Computed properties of HgTiO2Cl2 (Pmm2)

HgTiO2Cl2 was built from CdTiO2Cl2 (Pmm2; itself made from CrOCl by substitution) by replacing Cd by Hg.

How was it computed?
PBE+D3(BJ): plane-wave DFT (VASP), gave the structure
G0W0@PBE: many-body GW (ABINIT), at the PBE+D3(BJ) geometry
MACE-MPA-0+D3(BJ): machine-learned potential, relaxed for itself

Computing times, on virtual CPUs of a shared server
Method | k-points | One run
PBE+D3(BJ) (VASP) | 7×7×3 | not given
MS2 (GPAW) | 7×7×3 | 3.8 min on 4 CPUs
PBEsol0 (VASP) | 4×4×2 | not given
G0W0@PBE (ABINIT) | 3×3×1 | not given
MACE-MPA-0+D3(BJ) | n/a | under 1 s on 1 CPU
One run is the wall time to compute the 6-atom cell from scratch, at fixed geometry with those k-points, plus any analysis of its bands, orbitals and charges, which differs between methods.

A machine-learned potential finds that this structure, once disturbed, distorts and gains at least 27 meV per atom. The G0W0@PBE gap is rough, as its k-mesh is coarse. Spin-orbit coupling is left out of the properties listed below, though the crystal holds Hg.

Where are the atoms?
data_HgTiO2Cl2
_symmetry_space_group_name_H-M 'Pmm2'
_symmetry_Int_Tables_number 25
_cell_length_a 3.391
_cell_length_b 3.731
_cell_length_c 8.756
_cell_angle_alpha 90
_cell_angle_beta 90
_cell_angle_gamma 90
loop_
_atom_site_label
_atom_site_fract_x
_atom_site_fract_y
_atom_site_fract_z
O1 0.5 0 0.8997
O2 0 0.5 0.0076
Cl1 0 0.5 0.6754
Cl2 0.5 0 0.375
Ti1 0.5 0.5 0.8792
Hg1 0 0 0.163

What does the calculation predict?
Method | Band gap (eV) | Formation energy (eV/atom) | Volume per atom (Å³) | Harmonic-mean electron mass (m_e)
PBE+D3(BJ) | 1.83 | −1.623 | 18.46 | 0.703
G0W0@PBE | 2.92 | n/a | n/a | n/a
MACE-MPA-0+D3(BJ) | n/a | −1.735 | 18.77 | n/a

In PBE+D3(BJ) the gap is direct; the valence edge is mainly O p and Cl p. The hybrid PBEsol0 in the program VASP disagrees on the band gap, giving 3.77 eV.

What is known of its stability?
At 0 K, PBE+D3(BJ) finds it unstable, with imaginary vibration at the zone centre (down to 118i cm⁻¹).